Crystal record: CsRbIBr (Imm2)

This crystal was derived from CsBr (P63/mmc) by making a 1 + 1 superlattice of Cs and Rb (0001) planes, then replacing 50% of the Br by I in an ordered pattern.

Method
We optimised the atoms and lattice with plane-wave r2SCAN in our DFT code, keeping the symmetry. We then ran the hybrid HSE06 (VASP) on the result. For comparison we relaxed it with PBEsol (our DFT code).

Computing times, on virtual CPUs of a shared AMD EPYC server
Method | k-points | One run
r2SCAN (our DFT code) | 6×6×6 | 2.9 min on 1 CPU
PBEsol (our DFT code) | 6×6×6 | 1.7 min on 1 CPU
r2SCAN+D3(BJ) (our DFT code) | 6×6×6 | 2.5 min on 2 CPUs
TASK (VASP) | 6×6×6 | not given
HSE06 (VASP) | 3×3×3 | not given
DD-PBE0 (our DFT code) | 3×3×3 | 68 s on 2 CPUs
One run is the wall time to compute the 8-atom cell from scratch, at fixed geometry with those k-points, plus any analysis of its bands, orbitals and charges, which differs between methods. One run of DD-PBE0 (our DFT code) leaves out the run for its permittivity.

Spin-orbit coupling is left out of the properties listed below, though the crystal holds I. The formation energy's elemental references include the Br2 molecule and the I2 molecule.

Structure
The crystal is orthorhombic (Imm2). Its primitive cell in extended XYZ format, in Å:
8
Lattice="-5.0271 0 0 0 8.7542 0 2.5136 -4.3771 -9.0334" pbc="T T T"
I -2.514 4.343 -8.969
I 0 -0.034 -4.581
Br 0 0.015 -8.919
Br -2.514 4.392 -4.631
Rb -2.514 -1.446 -6.851
Rb 0 2.931 -6.699
Cs 0 5.671 -2.258
Cs -2.514 1.637 -2.258

Properties
Method | Band gap (eV) | Formation energy (eV/atom) | Volume per atom (Å³) | Mean static permittivity
r2SCAN | 4.24 | −1.954 | 49.69 | 5.2
HSE06 | 4.69 | n/a | n/a | n/a
PBEsol | 3.64 | −1.752 | 47.33 | 5.7

In r2SCAN the gap is direct in this ordered cell; the valence edge is mainly I p and Br p. TASK in the program VASP disagrees on the band gap, giving 6.78 eV. The hybrid DD-PBE0 in our DFT code disagrees on the band gap, giving 6.37 eV.

Stability
At 0 K, r2SCAN finds no imaginary vibration at the zone centre. Its r2SCAN energy of mixing from CsRbBr2 and CsRbI2 in the P-6m2 structure is +9 meV/atom.